Relaxed structures: InBAs2

Films of InBAs2 with (11-20) faces were cut to different thicknesses. Each has the bulk's composition, and bare surfaces. Indices refer to the conventional cell of the ordered crystal (R3m). The in-plane lattice was held at the bulk's, and all atoms relaxed.

The (11-20) surface of InBAs2 (R3m), 3.8 Å film, relaxed in PBEsol (GPAW):
8
Lattice="6.8801 -0.003 0 -2.0914 6.233 0 0 0 14.8991" pbc="T T F"
As -0.562 3.222 6.021
As 1.256 5.91 6.746
B 1.028 3.893 7.102
In 5.612 0.994 7.187
In 4.567 4.11 7.712
B 2.074 0.777 7.797
As 2.301 2.793 8.153
As 0.484 0.106 8.878

The (11-20) surface of InBAs2 (R3m), 5.7 Å film, relaxed in PBEsol (GPAW):
12
Lattice="6.8801 -0.003 0 -2.0914 6.233 0 0 0 16.7982" pbc="T T F"
As -0.655 3.524 6.127
In 5.726 1.04 6.556
As 1.357 5.91 7.128
B 0.823 3.898 7.503
B 2.168 0.723 8.399
As 2.307 2.772 8.399
In 4.818 3.611 8.399
As -1.791 6.208 8.399
B 0.823 3.898 9.295
As 1.357 5.91 9.67
In 5.726 1.04 10.242
As -0.655 3.524 10.671

The (11-20) surface of InBAs2 (R3m), 7.6 Å film, relaxed in PBEsol (GPAW):
16
Lattice="6.8801 -0.003 0 -2.0914 6.233 0 0 0 18.6973" pbc="T T F"
As -0.558 3.402 5.915
In 5.569 1.002 6.743
As 1.072 6.012 6.739
B 1.019 3.934 7.08
In 4.764 3.792 8.085
As 2.222 2.92 8.424
As 0.345 0.067 8.485
B 2.328 0.676 8.504
As -0.701 3.184 10.212
B 1.282 3.793 10.193
As 1.177 6.036 10.273
In 5.81 0.676 10.613
B 2.064 0.817 11.617
As 2.118 2.895 11.959
In 4.523 4.119 11.954
As 0.488 0.286 12.782
